Computed properties of Hf3Co2Cu2Au (Ama2)

This crystal was modelled from Hf3Co2Au3 (P-62m) by replacing 66.7% of the Au by Cu in an ordered pattern.

Our DFT code relaxed the cell in r2SCAN, with our DFT code's soft PAW datasets, plane waves to 500 eV, Gaussian smearing of 0.1 eV. That geometry also served for the hybrid HSE06 (our DFT code). A copy was also relaxed with PBEsol (our DFT code) and the machine-learned potential PET-OMat-S.

Computing times, on virtual CPUs of a shared AMD EPYC server
Method | k-points | One run
r2SCAN (our DFT code) | 5×5×5 | 2.7 min on 2 CPUs
r2SCAN (VASP) | 5×5×5 | not given
PBEsol (our DFT code) | 5×5×5 | 3.1 min on 1 CPU
TM (VASP) | 5×5×5 | not given
r2SCAN+rVV10 (our DFT code) | 5×5×5 | 84 s on 2 CPUs
HSE06 (our DFT code) | 5×5×5 | 2.9 min on 12 CPUs
PET-OMat-S | n/a | under 1 s on 1 CPU
One run is the wall time to compute the 16-atom cell from scratch, at fixed geometry with those k-points, plus any analysis of its bands, orbitals and charges, which differs between methods.

The properties listed below are for a state with no moment on Co. HSE06 tends to make a metal's bands too wide and its moments too large, so a GGA is often nearer to measurement. The density of states is a broadened average over interpolated bands, and can be 20% or more from the value at the Fermi level itself.

Orthorhombic, Ama2 (No. 40), with a = 6.334 Å, b = 11.710 Å, c = 6.792 Å
Co 4b (3/4, 0.1639, 0.499), 4b (1/4, 0.1685, 0.496)
Hf 8c (0.001, 0.2082, 0.210), 4a (0, 0, 0.577)
Cu 4b (1/4, 0.3828, 0.387), 4b (3/4, 0.0027, 0.230)
Au 4b (1/4, 0.1069, 0.891)

At 0 K, PET-OMat-S finds no imaginary vibration at the zone centre. Its r2SCAN energy of mixing from Hf3Co2Au3 and Hf3Co2Cu3 in the P-62m structure is −13 meV/atom.

Property | Method and value
Formation energy (eV/atom) | r2SCAN gives −0.283, PBEsol gives −0.350, PET-OMat-S gives −0.369
Volume per atom (Å³) | r2SCAN gives 15.74, PBEsol gives 15.46, PET-OMat-S gives 16.00
Bulk modulus (GPa) | PET-OMat-S gives 143
Density of states within 0.4 eV of E_F (states/eV per atom) | r2SCAN gives 0.66, HSE06 gives 0.48, PBEsol gives 0.71

It has no band gap in r2SCAN, and the states at the Fermi level are mainly Hf d and Co d. It has none in HSE06 either.